Relaxed structures: TaNb2N3

In strained TaNb2N3, one N atom in 12 was replaced by B or C. All runs used one cell of 24 atoms, in which the atoms and the lattice normal to the strained plane relaxed.

TaNb2N3 (R32), under -1% of biaxial strain in the (0001) plane, relaxed in PBEsol (VASP):
{"group": "R32", "cell": {"a": 5.026, "c": 8.62}, "sites": [["N", "9e", 0, 0.664, 0.5], ["Nb", "6c", 0, 0, 0.3338], ["Ta", "3a", 0, 0, 0]]}

B substituting for N in TaNb2N3 (R32), under -1% of biaxial strain in the (0001) plane, 1 in 12, relaxed in PBEsol (VASP):
24
Lattice="0.0012 5.8044 -2.878 5.025 2.9012 2.874 5.0274 -2.9012 -2.878" pbc="T T T"
Ta 5.024 -2.895 -2.878
Nb 5.024 -0.005 -2.883
Ta 7.527 1.444 -2.878
Ta 2.509 1.461 -2.878
Nb 5.03 2.889 -2.879
Nb 7.537 4.346 -2.885
Nb 2.502 4.36 -2.885
N 4.2 -1.451 -1.454
N 4.177 1.433 -1.452
N 1.663 5.804 -1.451
N 6.71 5.796 -1.454
N 1.681 0.029 -1.438
N 6.708 -0.01 -1.441
N 9.21 1.442 -1.428
N 1.679 2.892 -1.428
N 6.724 2.904 -1.43
B 4.188 4.356 -1.441
N 9.188 4.363 -1.444
Ta 5.039 0.008 -0.004
Nb 2.522 1.45 0.003
Nb 7.546 1.451 0.001
Nb 5.036 2.893 -0.003
Nb 5.027 5.818 0.003
N 4.194 1.462 1.447

C substituting for N in TaNb2N3 (R32), under -1% of biaxial strain in the (0001) plane, 1 in 12, relaxed in PBEsol (VASP):
24
Lattice="0.0003 5.8039 -2.8729 5.0259 2.9017 2.8719 5.0265 -2.9017 -2.8729" pbc="T T T"
N 6.692 2.898 -4.314
Ta 5.025 -2.899 -2.873
Nb 5.025 -0.002 -2.878
Ta 2.512 1.454 -2.873
Nb 5.025 2.901 -2.866
Nb 2.513 4.355 -2.876
Nb 7.539 4.351 -2.879
Ta 5.028 5.802 -2.869
N 4.199 -1.451 -1.441
N 1.674 0.019 -1.436
N 6.701 0.001 -1.437
N 4.178 1.436 -1.441
N 9.21 1.442 -1.433
N 1.682 2.896 -1.433
N 6.72 2.903 -1.433
C 4.185 4.359 -1.437
N 9.199 4.363 -1.438
N 6.704 5.795 -1.441
Nb 2.515 1.451 0.005
Nb 7.542 1.451 0.004
Nb 5.028 2.902 -0.008
Ta 2.514 4.35 -0.004
Nb 5.024 5.805 0.002
N 4.197 1.457 1.44
